ScCuGa2 (R-3m)

The starting structure is a calculated one from the Alexandria database (agm001991499).

How was it computed?
r2SCAN: meta-GGA DFT (our DFT code), gave the structure
PBEsol: plane-wave DFT (our DFT code), relaxed for itself

Computing times, on virtual CPUs of a shared AMD EPYC server
Method | k-points | One run
r2SCAN (our DFT code) | 11×11×11 | 55 s on 1 CPU
PBEsol (our DFT code) | 11×11×11 | 32 s on 1 CPU
MS2 (GPAW) | 11×11×11 | not given
MS-PBEl (VASP) | 11×11×11 | not given
HSE06 (our DFT code) | 10×10×10 | 25 s on 8 CPUs
One run is the wall time to compute the 4-atom cell from scratch, at fixed geometry with those k-points, plus any analysis of its bands, orbitals and charges, which differs between methods.

The plasma energy is the unscreened one, from the bands' slopes on the Fermi surface, which was sampled on a fine grid of its own, and not on the k-mesh. It is not the plasmon's energy, which is shifted by transitions between bands. Among metals that have been measured, Drude fits to optical data mostly come within 10% of such values for simple and noble metals. They are up to about 40% lower for transition metals and their compounds, and lower still for strongly correlated ones. The mean over directions is a root mean square. The resistivity is only the part that phonons cause in a perfect, ordered crystal, by the Boltzmann equation with harmonic phonons and no thermal expansion. In tests, half of 74 compounds measured 1.1 to 2 times r2SCAN's value, or 1.2 to 2.1 times PBEsol's, in part from their defects. A quarter measured more, carbides often several times as much, and a few about a third less than was computed. The mean over directions is the inverse of the mean conductivity, and is near a polycrystal's value.

Where are the atoms?
{"space_group": "R-3m (No. 166, hexagonal axes)", "abc_angstrom": [4.05, 4.05, 14.223], "angles": [90, 90, 120], "sites": [["Sc", "3a", 0, 0, 0], ["Cu", "3b", 0, 0, 0.5], ["Ga", "6c", 0, 0, 0.2184]]}

What does the calculation predict?
Property | r2SCAN | PBEsol
Formation energy (eV/atom) | −0.438 | −0.421
Volume per atom (Å³) | 16.83 | 16.43
Resistivity from phonons at 300 K (mean over directions), in μΩ cm | 18.9 | 21.6
Drude plasma energy (mean over directions), in eV | 5.19 | 5.05

It has no band gap in r2SCAN, and the states at the Fermi level are mainly Sc d and Ga p. It has none in HSE06 either.

What is known of its stability?
At 0 K, r2SCAN finds no imaginary vibration in a supercell of 256 atoms.